EuAgHg (Pnma)

The starting structure is that of EuAuIn (Pnma), with Au replaced by Ag, and In replaced by Hg.

VASP relaxed the atoms and the lattice in PBE+U, with PBE PAW potentials (Ag, Eu, Hg), a 520 eV cutoff, Gaussian smearing of 0.1 eV, U = 6 eV on Eu f and 4×6×3 k-points along the computed cell's own vectors. The spins are collinear and spin–orbit coupling is left out, so no moment has an orbital part. An atom's moment is the part within a sphere round it, so the atoms' moments needn't add up to the cell's. In a test, a search of spin orders like the one below ended with antiparallel spins for three in four known antiferromagnets, and with parallel ones for seven in eight ferromagnets.

Computing times, on virtual CPUs of a shared Intel Xeon server
Method | k-points | Work | Runs | Total CPU time
PBE+U (VASP) | 4×6×3 | 1 cell of 12 atoms, relaxed | 8 | 41 h
A total includes any relaxation, mostly from another method's geometry, and further runs for band edges, spin states, other properties or references, whose cells and meshes can differ.

The PBE+U formation energy is against the pure elements, each relaxed by the same method, and has no fitted corrections. In a test on known compounds, such values lay typically 0.05 eV per atom from measured enthalpies, and over 0.18 in one case of ten. It doesn't show whether the crystal is stable against other compounds.

The crystal is orthorhombic (Pnma). Its 12-atom cell in POSCAR format:
EuAgHg
1.0
7.6774 0 0
0 4.9489 0
0 0 8.5735
Ag Eu Hg
4 4 4
Direct
0.79 0.25 0.589
0.29 0.25 0.911
0.71 0.75 0.089
0.21 0.75 0.411
0.4946 0.75 0.7097
0.0054 0.25 0.2097
0.9946 0.75 0.7903
0.5054 0.25 0.2903
0.6991 0.25 0.917
0.1991 0.25 0.583
0.3009 0.75 0.083
0.8009 0.75 0.417

Spin moments in μB, in the same order of atoms:
PBE+U: 0.01 0.01 0.01 0.01 6.77 6.77 6.77 6.77 0.02 0.02 0.02 0.02

Net spin moment of the 12-atom cell: PBE+U gives 29.17 μB
Formation energy: PBE+U gives −0.404 eV/atom
Volume: PBE+U gives 27.15 Å³ per atom

In PBE+U the state given has parallel spins, and no gap or one of under 0.1 eV. Its spins started with sizes of 7 μB on Eu. The crystal was first relaxed from a start with parallel spins, and two other patterns of signs were then tried at that geometry. The first state is the one given. The nearest other had antiparallel spins that cancel, and lay 11 meV per atom of Eu above it. An order that wasn't tried may lie lower. The relaxation kept the symmetry of the atoms and their starting spins. Any distortions of under 0.02 Å were then averaged out.